Relaxed structures: Mg2GaVP4

One point defect at a time was put into Mg2GaVP4: V-on-Mg antisite (site 1 of 2); Ga-on-V antisite; Ga vacancy. The perfect cell has 32 atoms. Its lattice was held, and the atoms relaxed.

Mg2GaVP4 (I-4), relaxed in PBEsol:
{"group": "I-4", "cell": {"a": 5.716, "c": 10.669}, "sites": [["Ga", "2c", 0, 0.5, 0.25], ["Mg", "2b", 0, 0, 0.5], ["Mg", "2d", 0, 0.5, 0.75], ["P", "8g", 0.212, 0.7578, 0.1206], ["V", "2a", 0, 0, 0]]}

A neutral V-on-Mg antisite (site 1 of 2) in Mg2GaVP4 (I-4), 32-atom cell, spin-polarized, relaxed in PBEsol:
{"group": "I-4", "cell": {"a": 8.084, "c": 21.338}, "sites": [["Ga", "8g", 0.2456, 0.7505, 0.1255], ["Mg", "2b", 0, 0, 0.5], ["Mg", "2c", 0, 0.5, 0.25], ["Mg", "2d", 0, 0.5, 0.75], ["Mg", "8g", 0.2435, 0.7563, 0.8779], ["P", "8g", 0.0114, 0.7691, 0.6863], ["P", "8g", 0.0135, 0.776, 0.1916], ["P", "8g", 0.0146, 0.2756, 0.4396], ["P", "8g", 0.0219, 0.2528, 0.9467], ["V", "2a", 0, 0, 0], ["V", "4e", 0, 0, 0.2537], ["V", "4f", 0, 0.5, 0.5004]]}

A neutral Ga-on-V antisite in Mg2GaVP4 (I-4), 32-atom cell, spin-polarized, relaxed in PBEsol:
{"group": "I-4", "cell": {"a": 8.084, "c": 21.338}, "sites": [["Ga", "2a", 0, 0, 0], ["Ga", "8g", 0.2393, 0.7488, 0.8778], ["Mg", "4e", 0, 0, 0.2461], ["Mg", "4f", 0, 0.5, 0.5009], ["Mg", "8g", 0.2407, 0.2451, 0.3705], ["P", "8g", 0.0013, 0.235, 0.9359], ["P", "8g", 0.0189, 0.7738, 0.4396], ["P", "8g", 0.0201, 0.2761, 0.1888], ["P", "8g", 0.0219, 0.2697, 0.6922], ["V", "2b", 0, 0, 0.5], ["V", "2c", 0, 0.5, 0.25], ["V", "2d", 0, 0.5, 0.75]]}

A neutral Ga vacancy in Mg2GaVP4 (I-4), 32-atom cell, spin-polarized, relaxed in PBEsol:
31
Lattice="0 -5.7162 5.7162 0 5.7162 5.7162 -10.6691 0 5.7162" pbc="T T T"
Mg -0.131 2.589 2.816
Mg -3.147 -0.819 3.749
P -3.934 1.569 4.1
P -1 -1.672 4.813
Mg -5.518 0.232 5.66
Ga -2.666 2.829 5.653
P -1.627 -3.532 5.904
P -4.374 -1.838 6.793
P -1.31 1.41 6.974
P -9.571 -0.951 7.077
P -4.041 4.037 7.215
P -6.539 1.576 7.494
Mg -2.129 -0.928 7.617
Mg -10.535 -2.854 8.498
Ga -7.974 0.03 8.544
V -5.388 -2.918 8.556
V -5.074 2.78 8.759
P -6.446 -1.336 9.794
P -6.514 4.193 9.781
P -9.324 -4.471 10.081
P -1.375 -1.369 10.054
P -9.347 1.22 10.054
P -3.812 2.365 10.96
V -0.239 0.178 11.262
Mg -7.893 -2.78 11.433
V -10.588 0.048 11.529
Mg -8.144 3.036 11.464
Mg -5.245 0.182 11.612
P -9.475 -1.352 12.907
P -6.84 1.516 13.143
Ga -8.056 -0.127 14.359
